Relaxed structures: CoFe

Films of CoFe with (10-10) faces were cut to different thicknesses. Each has the bulk's composition, and bare surfaces. Indices refer to the conventional cell of the ordered crystal (R-3m). On the cubic axes of the simpler crystal in which Fe and Co aren't told apart, (10-10) is of the type {211}. The in-plane lattice was held at the bulk's, and all atoms relaxed.

The (10-10) surface of CoFe (R-3m), 3.6 Å film, spin-polarized, relaxed in PBEsol (VASP):
10
Lattice="12.0953 0 0 0 2.4787 0 0 0 15.8622" pbc="T T F"
Fe 1.739 0 6.813
Co 7.783 0 6.818
Fe 9.91 1.239 6.989
Co 3.813 1.239 7.094
Co 0 1.239 7.931
Fe 6.048 1.239 7.931
Co 8.282 1.239 8.768
Fe 2.185 1.239 8.873
Co 4.313 0 9.044
Fe 10.357 0 9.049

The (10-10) surface of CoFe (R-3m), 4.3 Å film, spin-polarized, relaxed in PBEsol (VASP):
12
Lattice="12.0953 0 0 0 2.4787 0 0 0 16.5777" pbc="T T F"
Fe 9.946 1.239 6.506
Co 3.82 1.239 6.942
Fe 1.818 0 7.28
Co 8.073 0 7.292
Co 11.901 1.239 7.673
Fe 6.064 1.239 7.823
Fe 10.063 0 8.755
Co 4.226 0 8.904
Fe 2.214 1.239 9.297
Co 8.054 1.239 9.285
Co 0.212 0 9.636
Fe 6.181 0 10.071

The (10-10) surface of CoFe (R-3m), 5.0 Å film, spin-polarized, relaxed in PBEsol (VASP):
14
Lattice="12.0953 0 0 0 2.4787 0 0 0 17.2933" pbc="T T F"
Co 3.992 1.239 6.584
Fe 10.116 1.239 6.551
Fe 2.011 0 7.331
Co 8.115 0 7.305
Fe 6.052 1.239 7.736
Co 0.019 1.239 7.9
Co 4.032 0 8.647
Fe 10.079 0 8.647
Co 8.044 1.239 9.394
Fe 2.011 1.239 9.557
Fe 6.053 0 9.963
Co 12.044 0 9.989
Co 4.072 1.239 10.709
Fe 10.042 1.239 10.742

The (10-10) surface of CoFe (R-3m), 5.7 Å film, spin-polarized, relaxed in PBEsol (VASP):
16
Lattice="12.0953 0 0 0 2.4787 0 0 0 18.0088" pbc="T T F"
Fe 10.086 1.239 6.621
Co 3.849 1.239 6.708
Fe 1.811 0 7.064
Co 8.125 0 7.262
Fe 6.09 1.239 7.809
Co 12.01 1.239 7.952
Co 4.135 0 8.658
Fe 10.023 0 8.819
Fe 2.073 1.239 9.19
Co 7.961 1.239 9.351
Co 0.086 0 10.057
Fe 6.006 0 10.2
Co 3.971 1.239 10.747
Fe 10.284 1.239 10.945
Co 8.247 0 11.3
Fe 2.009 0 11.388
